Relaxed structures: W2Mo2S3Te5

In W2Mo2S3Te5, every Mo atom was replaced by Hf or Re. Each began in the structure of W2Mo2S3Te5, and the atoms and the lattice relaxed within its symmetry.

W2Hf2S3Te5 (Pm), held on the lattice of W2Mo2S3Te5, relaxed in rev-vdW-DF2 (VASP):
{"group": "Pm", "cell": {"a": 5.861, "b": 3.388, "c": 13.581, "beta": 90.05}, "sites": [["Hf", "1a", 0.3282, 0, 0.742], ["Hf", "1a", 0.6525, 0, 0.2678], ["S", "1a", 0.3028, 0, 0.3746], ["S", "1a", 0.3123, 0, 0.1502], ["S", "1b", 0.8302, 0.5, 0.3758], ["Te", "1a", 0.6864, 0, 0.8812], ["Te", "1a", 0.689, 0, 0.6041], ["Te", "1b", 0.176, 0.5, 0.586], ["Te", "1b", 0.1812, 0.5, 0.9015], ["Te", "1b", 0.8261, 0.5, 0.1125], ["W", "1b", 0.1556, 0.5, 0.2605], ["W", "1b", 0.8598, 0.5, 0.7438]]}
